Relaxed structures: ZrTiNb2N4

One point defect at a time was put into ZrTiNb2N4: N vacancy (next to 3 Nb and 3 Zr); Ti vacancy; Ti-on-Zr antisite. The perfect cell has 32 atoms. Its lattice was held, and the atoms relaxed.

A neutral N vacancy (next to 3 Nb and 3 Zr) in ZrTiNb2N4 (P3m1), 32-atom cell, relaxed in r2SCAN:
{"group": "P3m1", "cell": {"a": 6.028, "c": 10.885}, "sites": [["N", "1a", 0, 0, 0.5007], ["N", "1a", 0, 0, 0.7529], ["N", "1a", 0, 0, 0.9907], ["N", "3d", 0.0008, 0.5004, 0.7531], ["N", "3d", 0.0018, 0.5009, 0.5036], ["N", "3d", 0.5003, 0.0005, 0.2544], ["N", "3d", 0.5006, 0.0012, 0.9891], ["Nb", "1b", "1/3", "2/3", 0.3742], ["Nb", "1c", "2/3", "1/3", 0.6314], ["Nb", "3d", 0.1666, 0.3332, 0.6301], ["Nb", "3d", 0.3366, 0.1683, 0.3751], ["Ti", "1b", "1/3", "2/3", 0.8741], ["Ti", "3d", 0.3322, 0.1661, 0.8777], ["Zr", "1c", "2/3", "1/3", 0.1205], ["Zr", "3d", 0.1687, 0.3373, 0.1175]]}

A neutral N vacancy (next to 3 Nb and 3 Zr) in ZrTiNb2N4 (P3m1), 32-atom cell, relaxed in PBEsol:
{"group": "P3m1", "cell": {"a": 5.993, "c": 10.781}, "sites": [["N", "1a", 0, 0, 0.5003], ["N", "1a", 0, 0, 0.7524], ["N", "1a", 0, 0, 0.991], ["N", "3d", 0.0008, 0.5004, 0.7527], ["N", "3d", 0.0012, 0.5006, 0.5039], ["N", "3d", 0.5002, 0.0004, 0.2548], ["N", "3d", 0.5004, 0.0008, 0.9891], ["Nb", "1b", "1/3", "2/3", 0.3744], ["Nb", "1c", "2/3", "1/3", 0.6314], ["Nb", "3d", 0.1665, 0.3331, 0.6298], ["Nb", "3d", 0.3365, 0.1682, 0.3757], ["Ti", "1b", "1/3", "2/3", 0.8738], ["Ti", "3d", 0.3326, 0.1663, 0.8771], ["Zr", "1c", "2/3", "1/3", 0.1209], ["Zr", "3d", 0.1685, 0.337, 0.1176]]}

A neutral Ti vacancy in ZrTiNb2N4 (P3m1), 32-atom cell, relaxed in r2SCAN:
{"group": "P3m1", "cell": {"a": 6.028, "c": 10.885}, "sites": [["N", "1c", "2/3", "1/3", 0.2529], ["N", "1c", "2/3", "1/3", 0.5035], ["N", "1c", "2/3", "1/3", 0.7539], ["N", "1c", "2/3", "1/3", 0.9858], ["N", "3d", 0.165, 0.33, 0.2542], ["N", "3d", 0.165, 0.3301, 0.5027], ["N", "3d", 0.1748, 0.3496, 0.7506], ["N", "3d", 0.1751, 0.3502, 0.9943], ["Nb", "1a", 0, 0, 0.376], ["Nb", "1b", "1/3", "2/3", 0.6276], ["Nb", "3d", 0.331, 0.1655, 0.6355], ["Nb", "3d", 0.501, 0.0019, 0.3755], ["Ti", "3d", 0.0163, 0.5081, 0.8742], ["Zr", "1b", "1/3", "2/3", 0.1242], ["Zr", "3d", 0.3281, 0.1641, 0.1128]]}

A neutral Ti vacancy in ZrTiNb2N4 (P3m1), 32-atom cell, relaxed in PBEsol:
{"group": "P3m1", "cell": {"a": 5.993, "c": 10.781}, "sites": [["N", "1c", "2/3", "1/3", 0.2535], ["N", "1c", "2/3", "1/3", 0.5041], ["N", "1c", "2/3", "1/3", 0.7538], ["N", "1c", "2/3", "1/3", 0.9856], ["N", "3d", 0.1649, 0.3297, 0.5029], ["N", "3d", 0.1649, 0.3298, 0.2548], ["N", "3d", 0.1739, 0.3477, 0.7501], ["N", "3d", 0.174, 0.348, 0.9932], ["Nb", "1a", 0, 0, 0.3761], ["Nb", "1b", "1/3", "2/3", 0.6274], ["Nb", "3d", 0.3311, 0.1655, 0.6353], ["Nb", "3d", 0.5008, 0.0015, 0.3759], ["Ti", "3d", 0.0141, 0.507, 0.8745], ["Zr", "1b", "1/3", "2/3", 0.1233], ["Zr", "3d", 0.3297, 0.1648, 0.1133]]}

A neutral Ti-on-Zr antisite in ZrTiNb2N4 (P3m1), 32-atom cell, relaxed in r2SCAN:
{"group": "P3m1", "cell": {"a": 6.028, "c": 10.885}, "sites": [["N", "1b", "1/3", "2/3", 0.2523], ["N", "1b", "1/3", "2/3", 0.5028], ["N", "1b", "1/3", "2/3", 0.7542], ["N", "1b", "1/3", "2/3", 0.9905], ["N", "3d", 0.3264, 0.1632, 0.9922], ["N", "3d", 0.3264, 0.1632, 0.25], ["N", "3d", 0.3335, 0.1668, 0.5023], ["N", "3d", 0.3337, 0.1669, 0.7547], ["Nb", "1a", 0, 0, 0.6311], ["Nb", "1c", "2/3", "1/3", 0.3738], ["Nb", "3d", 0.0001, 0.5001, 0.6312], ["Nb", "3d", 0.1661, 0.3321, 0.3739], ["Ti", "1a", 0, 0, 0.1125], ["Ti", "1c", "2/3", "1/3", 0.8785], ["Ti", "3d", 0.1663, 0.3325, 0.8791], ["Zr", "3d", 0.5005, 0.001, 0.118]]}

A neutral Ti-on-Zr antisite in ZrTiNb2N4 (P3m1), 32-atom cell, relaxed in PBEsol:
{"group": "P3m1", "cell": {"a": 5.993, "c": 10.781}, "sites": [["N", "1b", "1/3", "2/3", 0.2531], ["N", "1b", "1/3", "2/3", 0.5029], ["N", "1b", "1/3", "2/3", 0.7536], ["N", "1b", "1/3", "2/3", 0.9903], ["N", "3d", 0.3261, 0.163, 0.2507], ["N", "3d", 0.3261, 0.1631, 0.9923], ["N", "3d", 0.3337, 0.1669, 0.5024], ["N", "3d", 0.3338, 0.1669, 0.7541], ["Nb", "1a", 0, 0, 0.6309], ["Nb", "1c", "2/3", "1/3", 0.3738], ["Nb", "3d", 0.0001, 0.5, 0.631], ["Nb", "3d", 0.1661, 0.3323, 0.3743], ["Ti", "1a", 0, 0, 0.1136], ["Ti", "1c", "2/3", "1/3", 0.8779], ["Ti", "3d", 0.1661, 0.3322, 0.8783], ["Zr", "3d", 0.5003, 0.0006, 0.1182]]}
